Ni2AgSn2 (P3m1)

This crystal was derived from Pd2AgSn2 (P3m1; itself made from Pd2AuSn2 by substitution) by replacing Pd by Ni.

Structure relaxed by PBEsol in the program GPAW. Relaxed separately: the machine-learned potential SevenNet-l3i5 and RPBE (VASP).

Computing times, on virtual CPUs of a shared server
Method | k-points | One run
PBEsol (GPAW) | 9×9×6 | 2 min on 2 CPUs
RPBE (VASP) | 9×9×6 | not given
SevenNet-l3i5 | n/a | under 1 s on 1 CPU
One run is the wall time to compute the 5-atom cell from scratch, at fixed geometry with those k-points, plus any analysis of its bands, orbitals and charges, which differs between methods.

The density of states is a broadened average over interpolated bands, and can be 20% or more from the value at the Fermi level itself. The properties listed below are for a state with no moment on Ni.

The crystal is trigonal (P3m1). Its primitive cell in fractional coordinates:
a, b, c = 4.247, 4.247, 5.312 Å; α, β, γ = 90°, 90°, 120°
Ni 0.6667 0.3333 0.2338
Ni 0.3333 0.6667 0.4886
Ag 0.3333 0.6667 0.9876
Sn 0.6667 0.3333 0.7272
Sn 0 0 0.3128

At 0 K, SevenNet-l3i5 finds no imaginary vibration in a supercell of 40 atoms.

Method | Formation energy (eV/atom) | Volume per atom (Å³) | Bulk modulus (GPa) | Density of states at E_F (states/eV per atom)
PBEsol | −0.199 | 16.60 | n/a | 0.37
SevenNet-l3i5 | −0.155 | 17.40 | 99 | n/a
RPBE | −0.124 | 18.01 | n/a | 0.39

It has no band gap in PBEsol, and the states at the Fermi level are mainly Ni d.